Relaxed structures from a DFT study of interstitial Cr in MoS2 (R3m)

They can include metastable forms and reference structures, such as a clean host or a free molecule. Learned potentials proposed many of the starting structures, and made any amorphous part.

A periodic cell (CrMo16S32, charge +4, atomic moments summing to 1.8 μB), relaxed in r2SCAN+rVV10:
49
Lattice="6.3508 -3.6667 -6.1949 0 7.3333 -6.1949 6.3508 3.6667 6.1949" pbc="T T T"
Cr 7.94 4.564 -9.232
S 6.323 3.625 -7.768
Mo 3.178 1.811 -6.181
Mo 6.364 1.785 -6.213
Mo 4.75 4.581 -6.212
Mo 7.941 4.558 -6.197
Mo 3.186 7.307 -6.207
Mo 6.332 7.309 -6.21
Mo 9.55 7.309 -6.21
S 6.351 3.649 -4.674
S 9.529 3.649 -4.673
S 7.94 6.395 -4.67
S 6.372 -1.863 -4.626
S 4.768 0.911 -4.636
S 7.94 0.906 -4.643
S 3.19 3.648 -4.637
S 1.59 6.41 -4.626
S 4.773 6.393 -4.646
S 11.108 6.394 -4.646
S 4.744 -0.921 -1.575
S 7.94 -0.901 -1.581
S 1.59 4.533 -1.576
S 3.206 7.291 -1.574
S 3.188 1.821 -1.541
S 6.345 1.837 -1.542
S 9.535 1.837 -1.542
S 12.692 1.821 -1.54
S 4.78 4.544 -1.544
S 11.1 4.543 -1.544
S 7.94 4.56 -1.537
S 6.377 7.307 -1.547
S 9.503 7.307 -1.547
S 7.94 10.052 -1.538
Mo 1.59 2.733 -0.01
Mo 4.778 2.733 0.022
Mo 7.941 2.725 0.019
Mo 11.103 2.733 0.022
Mo 3.166 5.452 -0.017
Mo 6.352 5.478 0.014
Mo 4.78 8.247 -0.016
Mo 7.941 8.21 0.018
Mo 6.345 10.974 -0.011
S 3.159 1.803 1.568
S 6.359 1.802 1.561
S 9.522 1.802 1.561
S 4.761 4.578 1.559
S 7.94 4.566 1.571
S 6.34 7.315 1.558
S 4.785 2.745 4.62

A periodic cell (CrMo16S32, charge +4, atomic moments summing to 3.6 μB), relaxed in r2SCAN+rVV10:
49
Lattice="6.3508 -3.6667 -6.1949 0 7.3333 -6.1949 6.3508 3.6667 6.1949" pbc="T T T"
Cr 7.939 4.584 -9.259
S 6.33 3.653 -7.764
Mo 3.179 1.832 -6.185
Mo 6.365 1.807 -6.212
Mo 1.59 4.561 -6.179
Mo 4.755 4.602 -6.208
Mo 7.941 4.581 -6.185
S 6.35 3.669 -4.665
S 9.531 3.669 -4.664
S 7.94 6.422 -4.664
S 6.368 -1.839 -4.636
S 4.768 0.929 -4.644
S 7.94 0.923 -4.647
S 3.19 3.669 -4.639
S 1.59 6.431 -4.639
S 4.77 6.418 -4.647
S 11.111 6.418 -4.646
S 4.746 -0.906 -1.578
S 7.94 -0.892 -1.572
S 3.186 1.837 -1.55
S 6.345 1.85 -1.551
S 9.535 1.85 -1.551
S 1.589 4.559 -1.577
S 3.201 7.319 -1.569
S 12.694 1.837 -1.55
S 4.777 4.568 -1.548
S 7.94 4.584 -1.543
S 11.103 4.568 -1.548
S 6.37 7.331 -1.548
S 9.509 7.331 -1.548
S 7.94 10.068 -1.546
Mo 3.186 -0.007 -0.02
Mo 6.33 -0.004 -0.018
Mo 9.551 -0.004 -0.018
Mo 7.941 2.744 0.006
Mo 1.59 2.752 -0.02
Mo 4.778 2.752 0.01
Mo 11.103 2.752 0.01
Mo 3.166 5.473 -0.016
Mo 6.352 5.499 0.01
Mo 4.776 8.269 -0.012
S 3.163 1.827 1.558
S 6.36 1.825 1.551
S 9.521 1.826 1.551
S 4.762 4.595 1.552
S 7.941 4.584 1.562
S 6.34 7.335 1.557
S 4.783 2.76 4.617
Mo 6.345 3.66 6.175

A periodic cell (CrMo16S32, charge +2, atomic moments summing to 3.5 μB), relaxed in r2SCAN+rVV10:
49
Lattice="6.3508 -3.6667 -6.1949 0 7.3333 -6.1949 6.3508 3.6667 6.1949" pbc="T T T"
Cr 7.939 4.528 -9.231
S 4.747 6.392 -7.766
S 6.292 3.617 -7.736
Mo 3.177 1.812 -6.176
Mo 6.349 1.794 -6.189
Mo 1.59 4.547 -6.165
Mo 4.746 4.576 -6.181
Mo 7.941 4.551 -6.185
Mo 3.189 7.318 -6.216
Mo 6.333 7.309 -6.216
Mo 9.548 7.308 -6.216
S 6.35 -1.834 -4.659
S 7.94 6.396 -4.666
S 4.76 0.89 -4.631
S 7.941 0.89 -4.639
S 3.183 3.64 -4.617
S 6.351 3.644 -4.641
S 9.529 3.644 -4.642
S 1.59 6.423 -4.647
S 4.771 6.41 -4.638
S 11.11 6.409 -4.638
S 7.939 -0.925 -1.572
S 3.187 1.822 -1.567
S 6.353 1.822 -1.567
S 9.528 1.822 -1.567
S 1.589 4.567 -1.563
S 4.781 4.563 -1.551
S 11.099 4.563 -1.551
S 4.781 10.059 -1.571
S 7.94 4.573 -1.544
S 3.236 7.284 -1.541
S 6.372 7.314 -1.536
S 9.508 7.314 -1.536
S 7.939 10.049 -1.544
Mo 1.59 2.741 -0.03
Mo 4.786 2.736 -0.01
Mo 7.941 2.723 -0.005
Mo 11.096 2.736 -0.009
Mo 3.182 5.46 0.005
Mo 6.354 5.479 0.018
Mo 4.784 8.243 0.014
Mo 6.342 10.984 -0.02
S 3.182 1.833 1.535
S 6.36 1.804 1.544
S 9.521 1.804 1.544
S 7.94 4.55 1.566
S 4.77 4.557 1.563
S 6.347 7.306 1.578
S 6.342 5.489 4.628

A periodic cell (CrMo16S32, atomic moments summing to 3.5 μB), relaxed in r2SCAN+rVV10:
49
Lattice="6.3508 -3.6667 -6.1949 0 7.3333 -6.1949 6.3508 3.6667 6.1949" pbc="T T T"
Cr 7.942 4.566 -9.166
S 6.282 3.638 -7.761
Mo 3.182 1.832 -6.192
Mo 6.345 1.813 -6.198
Mo 4.726 4.592 -6.197
Mo 7.963 4.571 -6.205
S 6.348 -1.831 -4.656
S 6.354 3.676 -4.667
S 1.589 6.42 -4.657
S 7.937 6.411 -4.666
S 4.761 0.918 -4.63
S 7.942 0.912 -4.645
S 3.176 3.66 -4.624
S 9.53 3.665 -4.648
S 4.757 6.421 -4.629
S 11.121 6.418 -4.626
S 4.757 -0.917 -1.577
S 7.935 -0.848 -1.561
S 3.187 1.839 -1.57
S 6.352 1.849 -1.563
S 9.526 1.842 -1.566
S 12.692 1.839 -1.563
S 1.59 4.583 -1.561
S 4.777 4.577 -1.567
S 7.943 4.582 -1.551
S 11.101 4.577 -1.567
S 3.248 7.291 -1.582
S 6.362 7.331 -1.555
S 9.514 7.321 -1.572
Mo 3.197 -0.006 -0.021
Mo 6.319 0.016 -0.003
Mo 9.558 0.006 0.001
Mo 12.681 -0.006 -0.023
Mo 7.944 2.745 0.001
Mo 1.593 2.756 -0.024
Mo 4.783 2.757 -0.008
Mo 11.098 2.756 -0.007
Mo 3.19 5.484 -0.001
Mo 6.354 5.494 0.001
Mo 7.954 8.229 -0.009
Mo 4.77 8.258 0
S 3.184 1.838 1.547
S 6.355 1.839 1.56
S 9.527 1.836 1.565
S 4.77 4.585 1.564
S 7.943 4.58 1.557
S 6.353 7.332 1.554
S 4.763 2.748 4.617
S 7.939 2.743 4.635

A periodic cell (CrMo16S32, charge -2, atomic moments summing to 1.6 μB), relaxed in r2SCAN+rVV10:
49
Lattice="6.3508 -3.6667 -6.1949 0 7.3333 -6.1949 6.3508 3.6667 6.1949" pbc="T T T"
Mo 6.386 3.679 -12.32
S 6.362 3.68 -7.768
S 11.104 6.401 -7.578
Mo 7.917 -0.887 -6.236
Mo 6.351 1.835 -6.225
Mo 9.475 1.835 -6.235
Mo 4.767 4.587 -6.216
Mo 7.946 4.59 -6.195
Mo 3.167 7.303 -6.231
Mo 6.352 7.305 -6.232
Mo 9.476 7.358 -6.125
S 4.763 0.929 -4.664
S 7.92 0.923 -4.654
S 3.183 3.664 -4.659
S 6.343 3.662 -4.659
S 4.762 6.418 -4.663
S 6.353 -1.791 -4.628
S 9.492 3.632 -4.621
S 1.615 6.406 -4.613
S 7.898 6.404 -4.615
S 11.107 6.411 -4.588
S 4.761 -0.922 -1.589
S 7.964 -0.916 -1.559
S 3.163 1.828 -1.586
S 6.363 1.832 -1.582
S 9.535 1.806 -1.56
S 1.566 4.59 -1.609
S 4.761 4.587 -1.573
S 7.951 4.592 -1.604
S 11.112 4.575 -1.579
S 9.512 7.349 -1.57
S 6.334 7.351 -1.557
S 3.192 7.351 -1.55
Mo 4.758 2.728 -0.054
Mo 11.11 2.743 -0.01
Mo 7.978 2.776 -0.036
Mo 6.4 5.514 -0.034
Mo 9.524 5.5 -0.03
Mo 7.921 8.256 0.001
Mo 4.782 8.19 0.073
S 7.955 4.588 1.536
S 3.065 1.777 1.578
S 6.459 1.792 1.564
S 9.53 1.877 1.578
S 4.77 4.688 1.568
S 6.388 7.301 1.589
Cr 4.764 2.736 2.616
S 7.901 2.753 4.636
S 6.343 5.474 4.64

A periodic cell (CrMo16S32, charge -2, atomic moments summing to 3.5 μB), relaxed in r2SCAN+rVV10:
49
Lattice="6.3508 -3.6667 -6.1949 0 7.3333 -6.1949 6.3508 3.6667 6.1949" pbc="T T T"
Cr 7.943 4.566 -9.133
S 6.287 3.632 -7.777
Mo 6.387 1.807 -6.192
Mo 9.492 1.808 -6.193
Mo 4.736 4.592 -6.198
Mo 7.943 4.573 -6.195
S 6.351 3.672 -4.651
S 9.531 3.672 -4.651
S 7.941 6.416 -4.651
S 6.364 -1.838 -4.636
S 4.761 0.922 -4.643
S 7.939 0.901 -4.612
S 3.17 3.667 -4.63
S 1.588 6.44 -4.635
S 4.758 6.422 -4.631
S 11.124 6.423 -4.631
S 4.764 -0.917 -1.577
S 7.94 -0.846 -1.583
S 3.183 1.841 -1.574
S 6.357 1.844 -1.574
S 9.523 1.847 -1.567
S 1.587 4.576 -1.596
S 4.769 4.585 -1.55
S 7.939 4.57 -1.577
S 3.243 7.299 -1.58
S 6.367 7.323 -1.573
S 9.512 7.323 -1.574
S 11.109 4.583 -1.55
Mo 3.193 -0.005 -0.024
Mo 6.328 0.015 0.001
Mo 9.555 0.012 0.001
Mo 4.791 2.744 -0.015
Mo 7.935 2.748 0.001
Mo 11.106 2.744 -0.014
Mo 1.582 2.76 -0.025
Mo 6.383 5.493 -0.001
Mo 9.498 5.495 -0.002
Mo 7.943 8.231 -0.016
Mo 4.795 8.26 -0.003
S 3.167 1.833 1.554
S 6.357 1.836 1.578
S 9.524 1.838 1.572
S 4.768 4.588 1.55
S 7.94 4.576 1.576
S 6.362 7.334 1.565
S 4.764 2.749 4.616
S 7.94 2.746 4.615
S 6.345 5.504 4.612
Mo 6.337 3.665 6.169

A periodic cell (CrMo16S32, charge -4), relaxed in r2SCAN+rVV10:
49
Lattice="6.3508 -3.6667 -6.1949 0 7.3333 -6.1949 6.3508 3.6667 6.1949" pbc="T T T"
Mo 6.377 3.676 -12.323
S 6.364 3.678 -7.769
S 11.112 6.403 -7.695
Mo 7.922 -0.88 -6.239
Mo 6.35 1.837 -6.221
Mo 9.485 1.826 -6.228
Mo 4.763 4.598 -6.219
Mo 7.957 4.592 -6.206
Mo 11.113 4.537 -6.125
Mo 9.5 7.342 -6.129
S 4.762 0.926 -4.661
S 3.176 3.67 -4.668
S 6.348 3.671 -4.666
S 4.762 6.437 -4.667
S 6.359 -1.787 -4.631
S 7.931 0.916 -4.643
S 9.491 3.619 -4.623
S 1.629 6.414 -4.632
S 7.896 6.415 -4.635
S 11.113 6.405 -4.601
S 4.76 -0.93 -1.606
S 7.99 -0.914 -1.561
S 3.175 1.836 -1.571
S 6.345 1.837 -1.574
S 9.53 1.794 -1.55
S 1.567 4.593 -1.597
S 4.761 4.581 -1.56
S 7.958 4.596 -1.601
S 11.115 4.574 -1.573
S 9.512 7.347 -1.574
S 6.318 7.353 -1.551
S 3.206 7.35 -1.55
Mo 3.183 -0.03 -0.054
Mo 6.34 -0.03 -0.057
Mo 4.76 2.747 -0.036
Mo 11.113 2.743 -0.011
Mo 7.952 2.79 -0.049
Mo 6.391 5.494 -0.037
Mo 9.527 5.505 -0.029
Mo 7.918 8.261 -0.011
S 7.945 4.584 1.549
S 3.127 1.811 1.649
S 6.397 1.815 1.641
S 9.513 1.88 1.56
S 6.384 7.285 1.57
S 4.763 4.626 1.664
Cr 4.767 2.72 2.591
S 7.884 2.755 4.634
S 6.346 5.46 4.646

A periodic cell (CrMo16S32, charge -4, atomic moments summing to 3.3 μB), relaxed in r2SCAN+rVV10:
49
Lattice="6.3508 -3.6667 -6.1949 0 7.3333 -6.1949 6.3508 3.6667 6.1949" pbc="T T T"
Cr 7.947 4.575 -9.11
S 6.278 3.619 -7.753
Mo 9.433 1.746 -6.188
Mo 6.41 1.783 -6.191
Mo 4.73 4.611 -6.205
Mo 7.923 4.577 -6.199
Mo 6.234 7.298 -6.195
Mo 9.662 7.316 -6.194
S 6.347 3.66 -4.656
S 9.545 3.658 -4.673
S 7.949 6.44 -4.68
S 1.59 6.459 -4.673
S 6.348 -1.823 -4.648
S 4.756 0.927 -4.643
S 7.927 0.884 -4.571
S 3.165 3.682 -4.642
S 4.755 6.388 -4.572
S 11.141 6.411 -4.566
S 4.754 -0.945 -1.64
S 3.185 1.841 -1.572
S 6.36 1.838 -1.554
S 9.527 1.838 -1.561
S 1.571 4.553 -1.627
S 7.939 4.585 -1.592
S 3.255 7.28 -1.581
S 6.352 7.334 -1.566
S 9.507 7.33 -1.571
S 1.59 -0.893 -1.55
S 7.944 -0.819 -1.528
S 4.762 4.582 -1.539
S 11.105 4.584 -1.545
Mo 3.275 -0.013 -0.025
Mo 12.617 -0.004 -0.025
Mo 4.78 2.745 -0.005
Mo 11.095 2.75 -0.007
Mo 1.592 2.774 -0.02
Mo 7.959 2.789 -0.009
Mo 6.4 5.498 -0.008
Mo 9.481 5.505 -0.007
Mo 7.932 8.237 -0.022
Mo 4.821 8.335 0.007
S 3.189 1.835 1.545
S 4.775 4.594 1.547
S 6.355 7.337 1.549
S 6.374 1.827 1.554
S 9.517 1.832 1.558
S 7.941 4.588 1.578
S 4.783 2.737 4.549
S 6.345 5.517 4.623

A periodic cell (CrMo16S32, charge -3, atomic moments summing to 0.8 μB), relaxed in r2SCAN+rVV10:
49
Lattice="6.3508 -3.6667 -6.1949 0 7.3333 -6.1949 6.3508 3.6667 6.1949" pbc="T T T"
Mo 6.386 3.683 -12.333
S 6.363 3.683 -7.766
S 11.113 6.4 -7.617
Mo 7.913 -0.877 -6.235
Mo 6.364 1.833 -6.225
Mo 9.455 1.837 -6.235
Mo 4.763 4.591 -6.213
Mo 7.958 4.592 -6.195
Mo 3.17 7.295 -6.227
Mo 6.355 7.295 -6.228
Mo 11.114 4.523 -6.134
Mo 9.489 7.351 -6.138
S 4.763 0.927 -4.672
S 3.177 3.665 -4.66
S 6.348 3.664 -4.659
S 4.763 6.414 -4.655
S 6.349 -1.792 -4.634
S 7.919 0.922 -4.64
S 9.492 3.629 -4.617
S 1.61 6.405 -4.617
S 7.913 6.405 -4.618
S 11.112 6.406 -4.605
S 4.761 -0.919 -1.581
S 7.964 -0.915 -1.563
S 3.167 1.828 -1.569
S 6.354 1.829 -1.568
S 9.524 1.811 -1.559
S 1.565 4.586 -1.616
S 4.762 4.595 -1.56
S 7.958 4.588 -1.616
S 11.113 4.577 -1.578
S 3.189 7.349 -1.559
S 6.334 7.35 -1.559
S 9.511 7.351 -1.571
Mo 4.759 2.743 -0.046
Mo 11.113 2.741 -0.017
Mo 7.963 2.791 -0.041
Mo 6.422 5.506 -0.04
Mo 9.514 5.5 -0.031
Mo 7.918 8.259 0
S 3.06 1.785 1.618
S 6.464 1.786 1.616
S 9.525 1.875 1.561
S 7.958 4.59 1.554
S 4.763 4.678 1.603
S 6.384 7.297 1.578
Cr 4.762 2.732 2.58
S 7.908 2.753 4.632
S 6.35 5.477 4.636

A periodic cell (CrMo16S32, charge -1, atomic moments summing to 2.7 μB), relaxed in r2SCAN+rVV10:
49
Lattice="6.3508 -3.6667 -6.1949 0 7.3333 -6.1949 6.3508 3.6667 6.1949" pbc="T T T"
Cr 7.938 4.56 -9.129
S 6.274 3.626 -7.778
Mo 6.361 1.811 -6.196
Mo 4.735 4.596 -6.198
Mo 7.94 4.562 -6.215
S 6.353 3.674 -4.661
S 9.528 3.675 -4.662
S 7.941 6.408 -4.674
S 6.351 -1.831 -4.647
S 4.762 0.92 -4.633
S 7.941 0.911 -4.63
S 3.174 3.664 -4.63
S 1.59 6.436 -4.646
S 4.76 6.418 -4.625
S 11.122 6.418 -4.626
S 4.76 -0.919 -1.584
S 7.94 -0.837 -1.581
S 3.185 1.84 -1.567
S 6.354 1.847 -1.568
S 9.526 1.847 -1.568
S 1.589 4.58 -1.574
S 4.777 4.578 -1.559
S 7.94 4.577 -1.558
S 11.102 4.578 -1.559
S 3.253 7.294 -1.584
S 6.37 7.323 -1.565
S 9.51 7.323 -1.565
Mo 3.208 -0.006 -0.022
Mo 6.312 0.012 -0.004
Mo 9.571 0.012 -0.004
Mo 12.675 -0.006 -0.022
Mo 7.941 2.747 0.001
Mo 1.59 2.764 -0.022
Mo 4.785 2.751 -0.005
Mo 11.098 2.751 -0.005
Mo 3.169 5.48 -0.002
Mo 6.365 5.495 0.003
Mo 9.517 5.495 0.004
Mo 7.941 8.228 -0.006
Mo 4.796 8.263 -0.003
S 3.18 1.836 1.547
S 6.357 1.836 1.566
S 9.524 1.836 1.566
S 4.767 4.587 1.561
S 7.941 4.576 1.568
S 6.356 7.331 1.565
S 4.769 2.748 4.611
S 7.94 2.747 4.634
S 6.344 5.506 4.627

A periodic cell (CrMo16S32, charge +1, atomic moments summing to 4.3 μB), relaxed in r2SCAN+rVV10:
49
Lattice="6.3508 -3.6667 -6.1949 0 7.3333 -6.1949 6.3508 3.6667 6.1949" pbc="T T T"
Cr 7.935 4.547 -9.176
S 6.285 3.608 -7.759
S 4.758 6.398 -7.753
Mo 6.349 1.793 -6.194
Mo 4.746 4.568 -6.192
Mo 7.94 4.562 -6.22
Mo 3.18 7.31 -6.207
Mo 6.338 7.326 -6.196
Mo 9.543 7.325 -6.197
S 6.36 3.65 -4.661
S 9.521 3.65 -4.662
S 7.941 6.389 -4.664
S 6.352 -1.85 -4.648
S 4.763 0.896 -4.631
S 7.941 0.89 -4.639
S 3.177 3.641 -4.629
S 1.589 6.395 -4.642
S 4.762 6.399 -4.637
S 11.12 6.399 -4.638
S 7.94 -0.866 -1.57
S 3.186 1.816 -1.559
S 6.354 1.828 -1.558
S 9.527 1.827 -1.558
S 1.59 4.558 -1.561
S 4.779 4.556 -1.555
S 11.102 4.556 -1.555
S 3.243 7.276 -1.565
S 6.367 7.304 -1.553
S 9.514 7.304 -1.553
S 4.773 10.064 -1.559
S 7.941 10.051 -1.556
S 7.941 4.563 -1.546
Mo 1.59 2.735 -0.017
Mo 4.778 2.735 -0.001
Mo 7.941 2.728 0.007
Mo 11.103 2.735 -0.001
Mo 3.181 5.461 0
Mo 6.354 5.478 0.009
Mo 9.528 5.478 0.009
Mo 4.784 8.235 0.002
Mo 7.94 8.214 0.002
Mo 6.35 10.977 -0.012
S 3.178 1.817 1.548
S 6.355 1.814 1.562
S 9.526 1.813 1.561
S 4.767 4.563 1.564
S 7.941 4.56 1.565
S 6.352 7.308 1.565
S 6.345 5.483 4.636

A periodic cell (CrMo16S32, charge +3, atomic moments summing to 2.7 μB), relaxed in r2SCAN+rVV10:
49
Lattice="6.3508 -3.6667 -6.1949 0 7.3333 -6.1949 6.3508 3.6667 6.1949" pbc="T T T"
Cr 7.939 4.563 -9.248
S 6.326 3.63 -7.765
Mo 3.18 1.814 -6.178
Mo 6.367 1.79 -6.207
Mo 4.756 4.583 -6.206
Mo 7.941 4.562 -6.189
Mo 3.185 7.306 -6.211
Mo 6.33 7.311 -6.214
Mo 9.551 7.311 -6.214
S 6.353 3.646 -4.66
S 9.528 3.646 -4.659
S 7.94 6.399 -4.663
S 6.368 -1.864 -4.63
S 4.77 0.906 -4.633
S 7.94 0.901 -4.637
S 3.192 3.645 -4.632
S 1.59 6.408 -4.633
S 4.773 6.394 -4.642
S 11.107 6.394 -4.641
S 4.745 -0.927 -1.579
S 7.94 -0.908 -1.574
S 6.345 1.835 -1.55
S 9.534 1.835 -1.55
S 1.589 4.538 -1.574
S 3.204 7.296 -1.57
S 3.188 1.819 -1.547
S 12.692 1.819 -1.546
S 4.778 4.55 -1.546
S 11.101 4.549 -1.546
S 7.94 4.567 -1.54
S 6.371 7.309 -1.546
S 9.508 7.309 -1.546
S 7.94 10.045 -1.545
Mo 1.59 2.733 -0.013
Mo 4.781 2.735 0.018
Mo 7.941 2.728 0.011
Mo 11.1 2.735 0.018
Mo 3.164 5.457 -0.011
Mo 6.351 5.48 0.017
Mo 4.775 8.25 -0.011
Mo 7.941 8.209 0.022
Mo 6.346 10.973 -0.016
S 3.162 1.802 1.564
S 6.362 1.8 1.557
S 9.519 1.801 1.557
S 4.76 4.572 1.562
S 7.94 4.56 1.572
S 6.338 7.311 1.563
S 4.784 2.739 4.616

A periodic cell (CrMo32S64, atomic moments summing to 3.5 μB), relaxed in r2SCAN+rVV10:
97
Lattice="-12.7017 0 0 -6.3508 -11 0 -6.3508 -3.6667 12.3898" pbc="T T T"
Mo -19.049 -10.999 0.009
Mo -15.879 -10.998 0.009
Mo -12.707 -10.985 0.014
Mo -9.513 -10.992 0.013
Mo -17.464 -8.254 0.009
Mo -14.29 -8.251 0.011
Mo -11.117 -8.253 0.011
Mo -7.939 -8.247 0.011
Mo -15.874 -5.521 0.015
Mo -12.705 -5.497 0.011
Mo -9.524 -5.495 0.012
Mo -6.358 -5.525 0.015
Mo -11.114 -2.751 0.012
Mo -7.962 -2.754 0.017
Mo -14.273 -2.743 0.016
Mo -4.765 -2.739 0.005
S -15.877 -9.169 1.567
S -12.704 -9.164 1.573
S -9.523 -9.166 1.569
S -6.349 -9.169 1.565
S -14.286 -6.422 1.573
S -11.115 -6.417 1.563
S -7.944 -6.423 1.576
S -4.761 -6.428 1.574
S -12.698 -3.667 1.572
S -9.534 -3.668 1.578
S -6.343 -3.668 1.552
S -3.183 -3.666 1.551
S -11.113 -0.916 1.566
S -7.943 -0.915 1.571
S -4.761 -0.919 1.556
S -1.578 -0.914 1.575
S -19.05 -10.999 4.627
S -15.875 -11.001 4.627
S -12.703 -11.006 4.617
S -9.524 -11.006 4.617
S -17.466 -8.251 4.625
S -14.302 -8.255 4.607
S -11.112 -8.26 4.614
S -7.933 -8.253 4.617
S -15.883 -5.499 4.617
S -12.704 -5.497 4.615
S -9.518 -5.495 4.613
S -6.342 -5.498 4.615
S -4.762 -2.75 4.625
S -14.293 -2.747 4.616
S -11.115 -2.739 4.607
S -7.931 -2.746 4.616
Mo -17.465 -10.082 6.181
Mo -14.287 -10.075 6.176
Mo -11.113 -10.101 6.167
Mo -7.942 -10.084 6.177
Mo -12.723 -7.351 6.154
Mo -15.877 -7.333 6.176
Mo -9.519 -7.336 6.159
Mo -6.353 -7.329 6.177
Mo -14.305 -4.574 6.167
Mo -11.108 -4.557 6.154
Mo -7.922 -4.574 6.165
Mo -4.763 -4.583 6.178
Mo -12.703 -1.836 6.176
Mo -9.53 -1.841 6.175
Mo -6.351 -1.832 6.177
Mo -3.175 -1.832 6.178
S -19.054 -11.002 7.733
S -15.874 -11.003 7.732
S -12.702 -11.006 7.733
S -9.525 -11.006 7.735
S -14.294 -8.25 7.739
S -11.116 -8.26 7.714
S -17.466 -8.248 7.735
S -7.941 -8.25 7.732
S -15.881 -5.499 7.733
S -12.704 -5.497 7.71
S -9.525 -5.494 7.72
S -6.346 -5.497 7.734
S -4.763 -2.75 7.735
S -14.293 -2.748 7.734
S -11.117 -2.749 7.737
S -7.933 -2.748 7.732
Cr -11.123 -6.425 9.394
S -22.227 -12.835 10.842
S -19.056 -12.826 10.842
S -15.871 -12.826 10.844
S -12.7 -12.835 10.843
S -20.633 -10.094 10.842
S -17.463 -10.083 10.849
S -14.298 -10.093 10.84
S -11.112 -10.096 10.847
S -12.759 -7.375 10.834
S -9.476 -7.369 10.842
S -19.042 -7.333 10.842
S -15.889 -7.336 10.84
S -17.462 -4.585 10.844
S -7.927 -4.581 10.845
S -11.113 -4.518 10.831
S -14.293 -4.584 10.853

A periodic cell (CrMo32S64, charge +1, atomic moments summing to 4.2 μB), relaxed in r2SCAN+rVV10:
97
Lattice="-12.7017 0 0 -6.3508 -11 0 -6.3508 -3.6667 12.3898" pbc="T T T"
Mo -19.049 -10.998 0.012
Mo -15.881 -10.998 0.012
Mo -12.716 -10.99 0.017
Mo -9.513 -10.99 0.017
Mo -17.466 -8.255 0.012
Mo -14.29 -8.251 0.014
Mo -11.114 -8.252 0.014
Mo -7.939 -8.251 0.014
Mo -15.875 -5.518 0.018
Mo -12.704 -5.499 0.014
Mo -9.525 -5.499 0.015
Mo -6.354 -5.519 0.02
Mo -4.764 -2.751 0.008
Mo -14.273 -2.744 0.018
Mo -11.115 -2.75 0.015
Mo -7.956 -2.744 0.02
S -15.879 -9.168 1.568
S -12.705 -9.165 1.571
S -9.524 -9.165 1.572
S -6.349 -9.169 1.568
S -14.288 -6.422 1.573
S -11.114 -6.418 1.566
S -7.94 -6.422 1.574
S -4.763 -6.427 1.575
S -12.698 -3.667 1.573
S -9.531 -3.666 1.574
S -6.347 -3.665 1.557
S -3.179 -3.665 1.556
S -11.114 -0.915 1.568
S -7.946 -0.912 1.575
S -4.763 -0.921 1.554
S -1.581 -0.913 1.574
S -19.051 -10.999 4.626
S -15.877 -10.999 4.626
S -12.703 -11.007 4.617
S -9.524 -11.006 4.617
S -17.464 -8.25 4.626
S -14.296 -8.254 4.615
S -11.114 -8.26 4.613
S -7.93 -8.254 4.615
S -15.884 -5.497 4.617
S -12.71 -5.495 4.612
S -9.517 -5.495 4.612
S -6.344 -5.497 4.617
S -14.295 -2.745 4.617
S -11.113 -2.74 4.615
S -7.933 -2.745 4.617
S -4.763 -2.75 4.624
Mo -17.465 -10.082 6.181
Mo -14.288 -10.083 6.176
Mo -11.115 -10.103 6.164
Mo -7.941 -10.084 6.175
Mo -15.877 -7.33 6.175
Mo -12.712 -7.338 6.155
Mo -9.517 -7.338 6.155
Mo -6.351 -7.33 6.176
Mo -14.307 -4.574 6.164
Mo -11.114 -4.572 6.154
Mo -7.923 -4.573 6.165
Mo -4.764 -4.583 6.176
Mo -12.704 -1.834 6.175
Mo -9.525 -1.834 6.175
Mo -6.352 -1.832 6.176
Mo -3.176 -1.832 6.176
S -19.055 -11.001 7.732
S -15.875 -11.001 7.733
S -12.702 -11.006 7.73
S -9.526 -11.006 7.731
S -11.114 -8.263 7.708
S -17.465 -8.247 7.733
S -14.29 -8.249 7.728
S -7.938 -8.25 7.727
S -15.883 -5.496 7.73
S -12.712 -5.492 7.709
S -9.517 -5.493 7.71
S -6.346 -5.497 7.731
S -14.295 -2.746 7.73
S -11.114 -2.749 7.727
S -7.934 -2.746 7.731
S -4.763 -2.75 7.733
Cr -11.121 -6.426 9.384
S -22.229 -12.835 10.846
S -19.057 -12.825 10.848
S -15.871 -12.825 10.848
S -12.701 -12.835 10.846
S -20.635 -10.093 10.848
S -14.294 -10.093 10.849
S -9.47 -7.366 10.847
S -19.042 -7.334 10.849
S -15.887 -7.333 10.85
S -17.465 -4.583 10.847
S -11.113 -4.52 10.845
S -17.464 -10.083 10.851
S -11.114 -10.095 10.852
S -12.76 -7.368 10.85
S -14.298 -4.58 10.851
S -7.929 -4.579 10.851
